Magnetic moments of SrGdAgGe3 (Fddd)

The starting structure is that of LiSr2Si3 (Fddd), with the Sr on one of its sites replaced by Gd, Si replaced by Ge, and Li replaced by Ag.

VASP relaxed the atoms and the lattice in PBE+U, with PBE PAW potentials (Ge_d, Sr_sv, Ag, Gd), a 520 eV cutoff, Gaussian smearing of 0.1 eV, U = 6 eV on Gd f and 4×4×4 k-points along the computed cell's own vectors. The spins are collinear and spin–orbit coupling is left out, so no moment has an orbital part. An atom's moment is the part within a sphere round it, so the atoms' moments needn't add up to the cell's. In a test, a search of spin orders like the one below ended with antiparallel spins for three in four known antiferromagnets, and with parallel ones for seven in eight ferromagnets.

Computing times, on virtual CPUs of a shared Intel Xeon server
Method | k-points | Work | Runs | Total CPU time
PBE+U (VASP) | 4×4×4 | 1 cell of 24 atoms, relaxed | 5 | 23 h
A total includes any relaxation, mostly from another method's geometry, and further runs for band edges, spin states, other properties or references, whose cells and meshes can differ.

The PBE+U formation energy is against the pure elements, each relaxed by the same method, and has no fitted corrections. In a test on known compounds, such values lay typically 0.05 eV per atom from measured enthalpies, and over 0.18 in one case of ten. It doesn't show whether the crystal is stable against other compounds.

Property | Method and value
Net spin moment of the 24-atom cell | PBE+U gives 0.00 μB
Formation energy | PBE+U gives −0.505 eV/atom
Volume | PBE+U gives 23.81 Å³ per atom

In PBE+U the state given has antiparallel spins that cancel, and no gap or one of under 0.1 eV. Its spins started with sizes of 7 μB on Gd. The crystal was first relaxed from a start with parallel spins, and two other patterns of signs were then tried at that geometry. The lower lay 6 meV per atom of Gd below the first state, so it was relaxed in its turn and is the one given. The first had parallel spins, with a net moment of 28.86 μB for this cell. So small a difference leaves the true order open. The relaxation kept the symmetry of the atoms and their starting spins. Any distortions of under 0.02 Å were then averaged out.

The crystal is orthorhombic (Fddd). Its 24-atom cell in extended XYZ format, in Å:
24
Lattice="0 7.4957 8.7654 4.3484 0 8.7654 4.3484 7.4957 0" pbc="T T T"
Ge 4.332 10.011 4.616
Ge 4.332 4.981 12.915
Ge 4.365 10.011 12.915
Ge 4.365 4.981 4.616
Ge 2.191 8.728 8.532
Ge 6.506 6.263 8.532
Ge 6.506 8.728 8.999
Ge 2.191 6.263 8.999
Ge 2.174 6.232 4.383
Ge 2.174 1.263 4.383
Ge 4.348 12.507 8.765
Ge 4.348 2.484 8.765
Sr 4.348 7.496 2.198
Sr 4.348 7.496 15.333
Sr 2.174 3.748 2.185
Sr 2.174 3.748 6.581
Ag 6.523 8.745 13.148
Ag 4.348 4.997 8.765
Ag 4.348 9.994 8.765
Ag 6.523 13.742 13.148
Gd 4.348 7.496 10.919
Gd 4.348 7.496 6.612
Gd 6.523 11.243 10.995
Gd 6.523 11.243 15.301

Spin moments in μB, in the same order of atoms:
PBE+U: 0.00 0.00 0.00 0.00 0.00 0.00 0.00 0.00 0.00 0.00 0.00 0.00 0.00 0.00 0.00 0.00 0.00 0.00 0.00 0.00 6.95 −6.95 6.95 −6.95